Relaxed structures: Mn2CoGe

In Mn2CoGe, one Ge atom in 8 was replaced by Al or Si. All runs used one cell of 32 atoms, in which the atoms and the lattice relaxed.

Al substituting for Ge in Mn2CoGe (F-43m), 1 in 8, spin-polarized, relaxed in r2SCAN (VASP) (doubtful: the run may have ended in a false, metastable or unconverged electronic or spin state):
{"group": "F-43m", "cell": {"a": 11.897}, "sites": [["Al", "4a", 0, 0, 0], ["Co", "16e", 0.1251, 0.1251, 0.3749], ["Co", "16e", 0.1255, 0.1255, 0.8745], ["Ge", "4b", 0, 0, 0.5], ["Ge", "24g", 0.0009, 0.25, 0.75], ["Mn", "4c", 0.25, 0.25, 0.25], ["Mn", "4d", 0.25, 0.25, 0.75], ["Mn", "16e", 0.1244, 0.1244, 0.6244], ["Mn", "16e", 0.1257, 0.1257, 0.1257], ["Mn", "24f", 0, 0, 0.2477]]}

Al substituting for Ge in Mn2CoGe (F-43m), 1 in 8, spin-polarized, relaxed in PBEsol (VASP) (doubtful):
{"group": "F-43m", "cell": {"a": 11.296}, "sites": [["Al", "4a", 0, 0, 0], ["Co", "16e", 0.125, 0.125, 0.375], ["Co", "16e", 0.1253, 0.1253, 0.8747], ["Ge", "4b", 0, 0, 0.5], ["Ge", "24g", 0.0014, 0.25, 0.75], ["Mn", "4c", 0.25, 0.25, 0.25], ["Mn", "4d", 0.25, 0.25, 0.75], ["Mn", "16e", 0.1245, 0.1245, 0.6245], ["Mn", "16e", 0.1265, 0.1265, 0.1265], ["Mn", "24f", 0, 0, 0.2482]]}

Si substituting for Ge in Mn2CoGe (F-43m), 1 in 8, spin-polarized, relaxed in r2SCAN (VASP) (doubtful: the run may have ended in a false, metastable or unconverged electronic or spin state):
{"group": "F-43m", "cell": {"a": 11.87}, "sites": [["Co", "16e", 0.1227, 0.1227, 0.8773], ["Co", "16e", 0.1249, 0.1249, 0.3751], ["Ge", "4b", 0, 0, 0.5], ["Ge", "24g", 0.0002, 0.25, 0.25], ["Mn", "4c", 0.25, 0.25, 0.25], ["Mn", "4d", 0.25, 0.25, 0.75], ["Mn", "16e", 0.1238, 0.1238, 0.1238], ["Mn", "16e", 0.1245, 0.1245, 0.6245], ["Mn", "24f", 0, 0, 0.249], ["Si", "4a", 0, 0, 0]]}

Si substituting for Ge in Mn2CoGe (F-43m), 1 in 8, spin-polarized, relaxed in PBEsol (VASP) (doubtful):
{"group": "F-43m", "cell": {"a": 11.271}, "sites": [["Co", "16e", 0.1235, 0.1235, 0.8765], ["Co", "16e", 0.1249, 0.1249, 0.3751], ["Ge", "4b", 0, 0, 0.5], ["Ge", "24g", 0.0004, 0.25, 0.25], ["Mn", "4c", 0.25, 0.25, 0.25], ["Mn", "4d", 0.25, 0.25, 0.75], ["Mn", "16e", 0.1227, 0.1227, 0.1227], ["Mn", "16e", 0.1253, 0.1253, 0.6253], ["Mn", "24f", 0, 0, 0.2492], ["Si", "4a", 0, 0, 0]]}
